Ho3MnSe6 (Cmc21)

The starting structure is that of Dy3GaS6 (Cmc21), with Dy replaced by Ho, Ga replaced by Mn, and S replaced by Se.

Method
VASP relaxed the atoms and the lattice in PBE, with PBE PAW potentials (Mn_pv, Se, Ho_3), a 520 eV cutoff, Gaussian smearing of 0.05 eV and 3×3×3 k-points along the computed cell's own vectors. The spins are collinear and spin–orbit coupling is left out, so no moment has an orbital part. An atom's moment is the part within a sphere round it, so the atoms' moments needn't add up to the cell's. In a test, such moments on V to Ni lay typically 0.2 to 0.4 μB from measured ordered moments. In a test, a search of spin orders like the one below ended with antiparallel spins for three in four known antiferromagnets, and with parallel ones for seven in eight ferromagnets.

Computing times, on virtual CPUs of a shared Intel Xeon server
Method | k-points | Work | Runs | Total CPU time
PBE (VASP) | 3×3×3 | 1 cell of 20 atoms, relaxed | 5 | 1.7 h
A total includes any relaxation, mostly from another method's geometry, and further runs for band edges, spin states, other properties or references, whose cells and meshes can differ.

The 4f electrons of Ho are frozen in the core, as in Ho³⁺, so no computed moment includes theirs. By Hund's rules the free ion has 10 μB, from spin and orbit together, and a crystal's field can lower that. The PBE formation energy is against the pure elements, each relaxed by the same method. It includes the fitted corrections of Wang et al. (2021) that the Materials Project uses: −0.472 eV for each Se. In a test on known compounds, such values lay typically 0.05 eV per atom from measured enthalpies, and over 0.18 in one case of ten. It doesn't show whether the crystal is stable against other compounds.

Structure
The crystal is orthorhombic (Cmc21). Its 20-atom cell in fractional coordinates:
a, b, c = 8.812, 8.812, 6.793 Å; α, β, γ = 90°, 90°, 101.59°
Mn 0.7973 0.2027 0.2336
Mn 0.2027 0.7973 0.7336
Se 0.096 0.5629 0.5549
Se 0.4371 0.904 0.5549
Se 0.904 0.4371 0.0549
Se 0.5629 0.096 0.0549
Se 0.6956 0.6299 0.5738
Se 0.3701 0.3044 0.5738
Se 0.3044 0.3701 0.0738
Se 0.6299 0.6956 0.0738
Se 0.7788 0.2212 0.5929
Se 0.2212 0.7788 0.0929
Se 0.0389 0.9611 0.5792
Se 0.9611 0.0389 0.0792
Ho 0.0828 0.2804 0.7758
Ho 0.7196 0.9172 0.7758
Ho 0.9172 0.7196 0.2758
Ho 0.2804 0.0828 0.2758
Ho 0.5991 0.4009 0.8703
Ho 0.4009 0.5991 0.3703

Spin moments in μB, without the 4f electrons of Ho, in the same order of atoms:
PBE: 3.75 3.75 −0.03 −0.03 −0.03 −0.03 −0.02 −0.02 −0.02 −0.02 −0.06 −0.06 −0.03 −0.03 0.05 0.05 0.05 0.05 0.02 0.02

Results
Net spin moment of the 20-atom cell, without the 4f electrons of Ho: PBE gives 8.00 μB
Formation energy: PBE gives −1.717 eV/atom
Volume: PBE gives 25.84 Å³ per atom

In PBE the state given has parallel spins, and no gap or one of under 0.1 eV. Its spins started with sizes of 5 μB on Mn. The crystal was first relaxed from a start with parallel spins, and one other pattern of signs was then tried at that geometry. The first state is the one given. The other had antiparallel spins that cancel, and lay 37 meV per atom of Mn above it. An order that wasn't tried may lie lower. The relaxation kept the symmetry of the atoms and their starting spins. Any distortions of under 0.02 Å were then averaged out.